Relaxed structures: Ga2TeSe

In Ga2TeSe, one Ga atom in 16 (next to 1 Ga and 3 Te) was replaced by Si, Ge or Cd. All runs used one cell of 32 atoms, in which the atoms and the lattice relaxed.

Si substituting for Ga (next to 1 Ga and 3 Te) in Ga2TeSe (P-6m2), 1 in 16, relaxed in PBE+D3(BJ) (GPAW):
{"group": "P3m1", "cell": {"a": 7.873, "c": 16.279}, "sites": [["Ga", "1a", 0, 0, 0.0718], ["Ga", "1c", "2/3", "1/3", 0.4245], ["Ga", "1c", "2/3", "1/3", 0.5762], ["Ga", "3d", 0.1664, 0.3328, 0.5759], ["Ga", "3d", 0.1664, 0.3328, 0.4244], ["Ga", "3d", 0.5033, 0.0067, 0.0766], ["Ga", "3d", 0.5063, 0.0125, 0.9264], ["Se", "1a", 0, 0, 0.3561], ["Se", "1a", 0, 0, 0.6445], ["Se", "3d", 0.0004, 0.5002, 0.6443], ["Se", "3d", 0.5, 0, 0.3564], ["Si", "1a", 0, 0, 0.9196], ["Te", "1c", "2/3", "1/3", 0.1636], ["Te", "1c", "2/3", "1/3", 0.8348], ["Te", "3d", 0.1653, 0.3307, 0.1555], ["Te", "3d", 0.1656, 0.3311, 0.8434]]}

Ge substituting for Ga (next to 1 Ga and 3 Te) in Ga2TeSe (P-6m2), 1 in 16, relaxed in PBE+D3(BJ) (GPAW):
{"group": "P3m1", "cell": {"a": 7.887, "c": 16.299}, "sites": [["Ga", "1a", 0, 0, 0.0789], ["Ga", "1c", "2/3", "1/3", 0.4244], ["Ga", "1c", "2/3", "1/3", 0.5758], ["Ga", "3d", 0.1663, 0.3325, 0.5757], ["Ga", "3d", 0.1663, 0.3326, 0.4243], ["Ga", "3d", 0.5028, 0.0056, 0.0755], ["Ga", "3d", 0.5042, 0.0083, 0.9253], ["Ge", "1a", 0, 0, 0.9233], ["Se", "1a", 0, 0, 0.356], ["Se", "1a", 0, 0, 0.6443], ["Se", "3d", 0.5001, 0.0002, 0.6436], ["Se", "3d", 0.5002, 0.0005, 0.3567], ["Te", "1c", "2/3", "1/3", 0.1617], ["Te", "1c", "2/3", "1/3", 0.8367], ["Te", "3d", 0.1677, 0.3355, 0.1571], ["Te", "3d", 0.1679, 0.3357, 0.8414]]}

Cd substituting for Ga (next to 1 Ga and 3 Te) in Ga2TeSe (P-6m2), 1 in 16, spin-polarized, relaxed in PBE+D3(BJ) (GPAW):
{"group": "P3m1", "cell": {"a": 7.876, "c": 16.356}, "sites": [["Cd", "1a", 0, 0, 0.9318], ["Ga", "1a", 0, 0, 0.0841], ["Ga", "1c", "2/3", "1/3", 0.4244], ["Ga", "1c", "2/3", "1/3", 0.5748], ["Ga", "3d", 0.0095, 0.5048, 0.0741], ["Ga", "3d", 0.0121, 0.506, 0.9235], ["Ga", "3d", 0.1669, 0.3339, 0.5751], ["Ga", "3d", 0.167, 0.334, 0.4246], ["Se", "1a", 0, 0, 0.3575], ["Se", "1a", 0, 0, 0.6421], ["Se", "3d", 0.5002, 0.0003, 0.3568], ["Se", "3d", 0.5003, 0.0006, 0.6426], ["Te", "1c", "2/3", "1/3", 0.1492], ["Te", "1c", "2/3", "1/3", 0.8493], ["Te", "3d", 0.1694, 0.3389, 0.8366], ["Te", "3d", 0.1695, 0.339, 0.1623]]}
